Relaxed structures: Cs2PbCl6

One point defect at a time was put into Cs2PbCl6: Cl vacancy; Cs vacancy; O interstitial. The perfect cell has 27 atoms. Its lattice was held, and the atoms relaxed.

Cs2PbCl6 (P-3), relaxed in r2SCAN (VASP):
{"group": "P-3", "cell": {"a": 7.374, "c": 6.166}, "sites": [["Cl", "6g", 0.1655, 0.3312, 0.231], ["Cs", "2d", "1/3", "2/3", 0.7396], ["Pb", "1a", 0, 0, 0]]}

Cs2PbCl6 (started in P-3), relaxed in PBEsol (VASP):
{"group": "P-3m1", "cell": {"a": 7.276, "c": 6.132}, "sites": [["Cl", "6i", 0.1677, 0.3353, 0.231], ["Cs", "2d", "1/3", "2/3", 0.7457], ["Pb", "1a", 0, 0, 0]]}

A neutral Cl vacancy in Cs2PbCl6 (P-3), 27-atom cell, spin-polarized, relaxed in r2SCAN (VASP):
26
Lattice="3.6869 6.3859 -6.1655 3.6869 -6.3859 -6.1655 -7.3738 0 -6.1655" pbc="T T T"
Cl -1.826 -1.025 -13.786
Cl 1.813 -0.972 -13.801
Cl -0.072 2.201 -13.727
Pb -0.009 0.04 -12.339
Pb 7.239 0.082 -12.24
Cl -1.634 -5.371 -11.044
Cl -3.529 4.117 -11.02
Cl 0.037 -2.105 -10.949
Cl -1.841 1.018 -10.878
Cl 1.83 1.082 -10.925
Cs -3.598 -2.202 -10.838
Cl 5.424 1.144 -10.794
Cs 3.721 -2.139 -10.738
Cs 0.049 4.236 -10.586
Cs -0.002 -4.257 -7.806
Cs -3.646 2.245 -7.82
Cl 3.709 -4.18 -7.677
Cs 3.593 2.042 -7.747
Cl 1.761 -1.083 -7.588
Cl 1.768 5.258 -7.634
Cl -1.915 -1.06 -7.518
Cl -0.01 2.096 -7.546
Pb -0.028 -0.022 -6.118
Cl 0.019 -2.127 -4.683
Cl 1.854 0.98 -4.696
Cl -1.816 1.071 -4.698

A neutral Cl vacancy in Cs2PbCl6 (P-3), 27-atom cell, spin-polarized, relaxed in PBEsol (VASP):
26
Lattice="3.6381 6.3014 -6.132 3.6381 -6.3014 -6.132 -7.2763 0 -6.132" pbc="T T T"
Cl -1.824 -1.053 -13.731
Cl 1.841 -0.986 -13.721
Cl -0.057 2.196 -13.67
Pb -0.008 0.032 -12.285
Pb 7.111 0.097 -12.122
Cl -1.583 -5.313 -11.03
Cl -3.446 4.045 -10.999
Cl 0.013 -2.123 -10.901
Cl 1.836 1.07 -10.866
Cs -3.554 -2.139 -10.808
Cl -1.857 1.037 -10.85
Cs 3.631 -2.122 -10.704
Cl 5.295 1.164 -10.71
Cs 0.08 4.168 -10.558
Cs -3.572 2.221 -7.764
Cs -0.016 -4.188 -7.725
Cs 3.546 1.989 -7.677
Cl 3.657 -4.134 -7.605
Cl 1.746 5.183 -7.555
Cl -1.909 -1.065 -7.479
Cl 1.778 -1.095 -7.528
Cl 0.005 2.114 -7.503
Pb -0.026 -0.014 -6.079
Cl 1.854 1.016 -4.667
Cl -1.849 1.079 -4.684
Cl 0.029 -2.121 -4.641

A neutral Cs vacancy in Cs2PbCl6 (P-3), 27-atom cell, spin-polarized, relaxed in r2SCAN (VASP):
{"group": "R3", "cell": {"a": 12.772, "c": 18.497}, "sites": [["Cl", "9b", 0.0007, 0.5012, 0.2548], ["Cl", "9b", 0.0008, 0.833, 0.7431], ["Cl", "9b", 0.0012, 0.8309, 0.4127], ["Cl", "9b", 0.0024, 0.5021, 0.5895], ["Cl", "9b", 0.1637, 0.6685, 0.7429], ["Cl", "9b", 0.1674, 0.8312, 0.2569], ["Cs", "3a", 0, 0, 0.5797], ["Cs", "3a", 0, 0, 0.9122], ["Cs", "9b", 0.0017, 0.3373, 0.7546], ["Pb", "9b", 0.0002, 0.6682, 0.332]]}

A neutral Cs vacancy in Cs2PbCl6 (P-3), 27-atom cell, spin-polarized, relaxed in PBEsol (VASP):
{"group": "R3", "cell": {"a": 12.603, "c": 18.396}, "sites": [["Cl", "9b", 0.0009, 0.4993, 0.2548], ["Cl", "9b", 0.001, 0.8353, 0.7431], ["Cl", "9b", 0.0014, 0.8327, 0.4127], ["Cl", "9b", 0.0037, 0.5007, 0.5895], ["Cl", "9b", 0.1657, 0.669, 0.7433], ["Cl", "9b", 0.1672, 0.3374, 0.2569], ["Cs", "3a", 0, 0, 0.5815], ["Cs", "3a", 0, 0, 0.9144], ["Cs", "9b", 0.0013, 0.3372, 0.7527], ["Pb", "9b", 0.0003, 0.6684, 0.3321]]}

A neutral O interstitial in Cs2PbCl6 (P-3), 27-atom cell, relaxed in r2SCAN (VASP):
28
Lattice="3.6869 6.3859 -6.1655 3.6869 -6.3859 -6.1655 -7.3738 0 -6.1655" pbc="T T T"
Cl 1.802 -0.981 -13.817
Cl -1.85 -1.047 -13.693
Cl -0.033 2.117 -13.739
Pb -0.003 0.02 -12.293
Pb 7.361 -0.002 -12.313
Cl -1.849 -5.312 -10.919
Cl 0.06 -2.124 -10.926
Cl 1.857 1.079 -10.914
Cl 5.551 1.071 -10.874
Cl -3.681 4.275 -10.885
Cs 0.019 4.332 -10.857
Cl -1.795 1.075 -10.835
Cs -3.667 -2.128 -10.672
Cs 3.711 -2.059 -10.576
Cs -0.002 -4.269 -7.782
Cs -3.86 2.098 -7.819
O 0.447 1.435 -7.699
Cs 3.623 2.089 -7.728
Cl 3.654 -4.285 -7.587
Cl -5.571 -1.072 -7.593
Cl -1.813 -1.104 -7.627
Cl -0.462 2.822 -7.62
Cl 1.844 5.335 -7.559
Cl 1.922 -1.216 -7.533
Pb 0.058 -0.092 -6.181
Cl -1.777 1.144 -4.903
Cl -0.016 -2.135 -4.692
Cl 1.848 1.074 -4.741

A neutral O interstitial in Cs2PbCl6 (P-3), 27-atom cell, relaxed in PBEsol (VASP):
28
Lattice="3.6381 6.3014 -6.132 3.6381 -6.3014 -6.132 -7.2763 0 -6.132" pbc="T T T"
Pb -0.012 -0.008 -18.37
Cl 1.801 -0.989 -13.771
Cl -0.021 2.1 -13.67
Cl -1.849 -1.056 -13.619
Pb 0.002 0.006 -12.231
Cl -1.798 -5.233 -10.862
Cl 0.076 -2.139 -10.882
Cl 1.868 1.059 -10.867
Cl -1.787 1.065 -10.782
Cl 5.46 1.071 -10.802
Cl -3.628 4.185 -10.816
Cs 0.021 4.261 -10.826
Cs -3.622 -2.1 -10.645
Cs 3.672 -2.031 -10.523
Cs -3.828 2.051 -7.76
Cs 0.003 -4.205 -7.697
O 0.441 1.477 -7.653
Cl -5.479 -1.08 -7.55
Cl -1.811 -1.101 -7.596
Cs 3.587 2.057 -7.641
Cl -0.496 2.849 -7.564
Cl 3.595 -4.206 -7.541
Cl 1.918 -1.193 -7.504
Cl 1.791 5.238 -7.493
Pb 0.054 -0.074 -6.156
Cl -1.783 1.162 -4.894
Cl -0.023 -2.12 -4.675
Cl 1.847 1.065 -4.702
